Relaxed structures: Ta6W5Ru

One point defect at a time was put into Ta6W5Ru: W vacancy (site 1 of 3); Ru-on-W antisite (site 3 of 3); H interstitial. The perfect cell has 24 atoms. Its lattice was held, and the atoms relaxed.

A neutral W vacancy (site 1 of 3) in Ta6W5Ru (Immm), 24-atom cell, relaxed in r2SCAN:
{"group": "C2/m", "cell": {"a": 7.876, "b": 13.625, "c": 7.876, "beta": 109.43}, "sites": [["Ru", "4i", 0.2493, 0.5, 0.2504], ["Ta", "4i", 0.1203, 0, 0.3664], ["Ta", "4i", 0.1335, 0.5, 0.8798], ["Ta", "8j", 0.1238, 0.1629, 0.8782], ["Ta", "8j", 0.1248, 0.3344, 0.3739], ["W", "2d", 0, 0.5, 0.5], ["W", "4g", 0, 0.3338, 0], ["W", "4h", 0, 0.1651, 0.5], ["W", "8j", 0.2496, 0.3332, 0.7495]]}

A neutral W vacancy (site 1 of 3) in Ta6W5Ru (Immm), 24-atom cell, relaxed in PBEsol (doubtful: it relaxed to a cell whose proportions differ from the given one's by over 8%):
{"group": "C2/m", "cell": {"a": 7.832, "b": 13.553, "c": 7.832, "beta": 109.41}, "sites": [["Ru", "4i", 0.2488, 0.5, 0.2508], ["Ta", "4i", 0.1205, 0, 0.3665], ["Ta", "4i", 0.1335, 0.5, 0.8795], ["Ta", "8j", 0.1239, 0.1629, 0.8782], ["Ta", "8j", 0.1247, 0.3343, 0.374], ["W", "2d", 0, 0.5, 0.5], ["W", "4g", 0, 0.3339, 0], ["W", "4h", 0, 0.1649, 0.5], ["W", "8j", 0.2496, 0.333, 0.7496]]}

A neutral Ru-on-W antisite (site 3 of 3) in Ta6W5Ru (Immm), 24-atom cell, relaxed in r2SCAN:
24
Lattice="-2.2747 -3.2145 6.8125 2.2747 3.2145 6.8125 -4.5493 6.429 0" pbc="T T T"
W -0.006 -0.001 2.27
Ta -2.272 1.608 2.264
Ta -2.272 4.82 2.271
W -2.275 3.209 4.548
Ta -4.555 4.825 4.547
W -2.275 6.429 4.547
Ru -2.275 0 4.557
Ta -0.008 1.603 4.551
Ta -2.273 -1.597 6.808
Ru -4.537 -0.002 6.805
Ru -0.012 0.002 6.805
Ta -2.276 1.597 6.808
W -4.549 3.215 6.807
W 0 3.215 6.813
Ta -2.275 4.819 6.808
Ta -2.275 8.039 6.808
W -2.275 0 9.078
Ta -0.002 1.607 9.076
W -2.269 3.215 9.083
Ta -4.552 4.824 9.084
W -2.275 6.429 9.08
W 0.001 0.005 11.36
Ta -2.267 1.611 11.364
Ta -2.269 4.819 11.36

A neutral Ru-on-W antisite (site 3 of 3) in Ta6W5Ru (Immm), 24-atom cell, relaxed in PBEsol (doubtful: it relaxed to a cell whose proportions differ from the given one's by over 8%):
24
Lattice="-2.2624 -3.1962 6.7763 2.2624 3.1962 6.7763 -4.5248 6.3924 0" pbc="T T T"
W -0.006 -0.001 2.26
Ta -2.26 1.598 2.251
Ta -2.26 4.792 2.26
Ru -2.262 0 4.533
Ta -0.007 1.595 4.526
W -2.263 3.189 4.523
Ta -4.53 4.797 4.523
W -2.262 6.392 4.525
Ta -2.261 -1.588 6.772
Ru -4.514 -0.002 6.768
Ru -0.011 0.002 6.768
Ta -2.264 1.588 6.772
W -4.525 3.196 6.771
W 0 3.196 6.776
Ta -2.262 4.791 6.773
Ta -2.262 7.994 6.773
W -2.262 0 9.028
Ta -0.002 1.598 9.028
W -2.256 3.197 9.036
Ta -4.527 4.796 9.036
W -2.262 6.392 9.03
W 0.001 0.007 11.299
Ta -2.255 1.601 11.302
Ta -2.257 4.792 11.299

A neutral H interstitial in Ta6W5Ru (Immm), 24-atom cell, relaxed in r2SCAN:
25
Lattice="-2.2747 -3.2145 6.8125 2.2747 3.2145 6.8125 -4.5493 6.429 0" pbc="T T T"
Ru -2.274 3.217 0.007
W 0.006 0.009 2.262
Ta -2.283 1.609 2.259
Ta -2.277 4.827 2.266
W -2.271 0.008 4.546
W -2.273 3.218 4.547
Ta -4.544 4.828 4.547
W -2.282 6.439 4.547
Ta -0.007 1.599 4.557
Ta -2.271 -1.607 6.804
Ru -0.001 0.001 6.812
Ta -2.275 1.609 6.81
W -4.547 3.213 6.813
W 0.001 3.223 6.806
Ta -2.281 4.833 6.814
Ta -2.268 8.027 6.82
W -2.308 -0.013 9.043
Ta 0.031 1.637 9.042
W -2.277 3.222 9.076
Ta -4.543 4.819 9.069
W -2.275 6.43 9.083
H -1.148 0.716 10.225
Ta -2.307 1.647 11.398
Ta -2.266 4.82 11.364
W -4.514 6.412 11.392

A neutral H interstitial in Ta6W5Ru (Immm), 24-atom cell, relaxed in PBEsol (doubtful: it relaxed to a cell whose proportions differ from the given one's by over 8%):
25
Lattice="-2.2624 -3.1962 6.7763 2.2624 3.1962 6.7763 -4.5248 6.3924 0" pbc="T T T"
Ru -2.261 3.2 0.008
Ta -2.272 1.599 2.248
W 0.006 0.01 2.251
Ta -2.266 4.8 2.255
W -2.258 0.007 4.524
Ta -0.006 1.592 4.531
W -2.262 3.199 4.522
Ta -4.519 4.801 4.523
W -2.27 6.402 4.525
Ta -2.259 -1.599 6.767
Ru -0.001 0.001 6.775
Ta -2.263 1.601 6.773
W -4.522 3.194 6.777
W 0.001 3.205 6.769
Ta -2.269 4.805 6.778
Ta -2.257 7.981 6.785
W -2.299 -0.015 8.99
Ta 0.032 1.627 8.993
W -2.265 3.203 9.029
Ta -4.519 4.793 9.022
W -2.262 6.393 9.033
H -1.142 0.713 10.169
Ta -2.295 1.638 11.338
Ta -2.253 4.791 11.303
W -4.487 6.374 11.333
